Relaxed structures: SrIrP

One point defect at a time was put into SrIrP: P vacancy; Ir vacancy. The perfect cell has 24 atoms. Its lattice was held, and the atoms relaxed.

SrIrP (P213), relaxed in PBEsol (VASP):
{"group": "P2_13", "cell": {"a": 6.309}, "sites": [["Ir", "4a", 0.0909, 0.5909, 0.9091], ["P", "4a", 0.1613, 0.3387, 0.6613], ["Sr", "4a", 0.12, 0.12, 0.12]]}

A neutral P vacancy in SrIrP (P213), 24-atom cell, relaxed in PBEsol (VASP):
{"group": "R3", "cell": {"a": 8.922, "c": 21.854}, "sites": [["Ir", "3a", 0, 0, 0.3059], ["Ir", "3a", 0, 0, 0.7926], ["Ir", "9b", 0.0272, 0.8308, 0.0674], ["Ir", "9b", 0.035, 0.7603, 0.566], ["P", "3a", 0, 0, 0.578], ["P", "9b", 0.0796, 0.6855, 0.4677], ["P", "9b", 0.1039, 0.7249, 0.9801], ["Sr", "3a", 0, 0, 0.4399], ["Sr", "3a", 0, 0, 0.935], ["Sr", "9b", 0.0014, 0.2555, 0.1886], ["Sr", "9b", 0.0913, 0.418, 0.3528]]}

A neutral Ir vacancy in SrIrP (P213), 24-atom cell, relaxed in PBEsol (VASP):
{"group": "R3", "cell": {"a": 8.922, "c": 21.854}, "sites": [["Ir", "3a", 0, 0, 0.7949], ["Ir", "9b", 0.0415, 0.7699, 0.5675], ["Ir", "9b", 0.0466, 0.7742, 0.069], ["P", "3a", 0, 0, 0.0846], ["P", "3a", 0, 0, 0.5784], ["P", "9b", 0.107, 0.7238, 0.9732], ["P", "9b", 0.108, 0.716, 0.473], ["Sr", "3a", 0, 0, 0.4358], ["Sr", "3a", 0, 0, 0.9421], ["Sr", "9b", 0.082, 0.4057, 0.8544], ["Sr", "9b", 0.0887, 0.415, 0.3525]]}
